Computed properties of AlGa3SnSb2Te (Cm)

This crystal was built from Ga4SnSb2Te (I-42m) by replacing 25% of the Ga by Al in an ordered pattern.

Our DFT code relaxed the cell in r2SCAN, with our DFT code's soft PAW datasets, plane waves to 500 eV, Gaussian smearing of 0.02 eV. A copy was also relaxed with the hybrid HSE06 (VASP), PBEsol (our DFT code) and the hybrid PBEsol0+SOC (our DFT code).

Computing times, on virtual CPUs of a shared AMD EPYC server
Method | k-points | One run
r2SCAN (our DFT code) | 6×6×6 | 3.1 min on 1 CPU
PBEsol (our DFT code) | 6×6×6 | 2.4 min on 1 CPU
r2SCAN+rVV10 (VASP) | 6×6×6 | not given
LMBJ (VASP) | 6×6×6 | not given
PBEsol0+SOC (our DFT code) | 3×3×3 | 3.2 min on 8 CPUs
HSE06 (VASP) | 3×3×3 | not given
One run is the wall time to compute the 8-atom cell from scratch, at fixed geometry with those k-points, plus any analysis of its bands, orbitals and charges, which differs between methods. Semilocal runs correct the energies, forces and stresses of PBEsol0+SOC (our DFT code) and HSE06 (VASP) for a coarse k-mesh, and a single run's time leaves them out.

PBEsol0 is a global hybrid on PBEsol. The HSE06 k-mesh is coarse, which can put its gap about 0.05 eV off.

The crystal is monoclinic (Cm). Its primitive cell in extended XYZ format, in Å:
8
Lattice="-3.0752 3.0752 6.1942 3.0957 -3.0957 6.2146 3.0772 3.0977 -6.2044" pbc="T T T"
Al -1.544 1.544 7.762
Ga 1.603 1.633 4.631
Ga 1.623 -1.623 7.785
Ga 1.444 1.495 -1.573
Sn -3.063 3.063 6.212
Sb 3.08 0.016 3.108
Sb -0.014 3.093 3.098
Te 0.022 -0.022 6.193

At 0 K, r2SCAN finds no imaginary vibration at the zone centre.

Method | Band gap (eV) | Formation energy (eV/atom) | Volume per atom (Å³)
r2SCAN | 0.64 | −0.211 | 29.55
HSE06 | 0.95 | −0.226 | 29.60
PBEsol | 0.29 | −0.110 | 29.20
PBEsol0+SOC | n/a | n/a | 28.63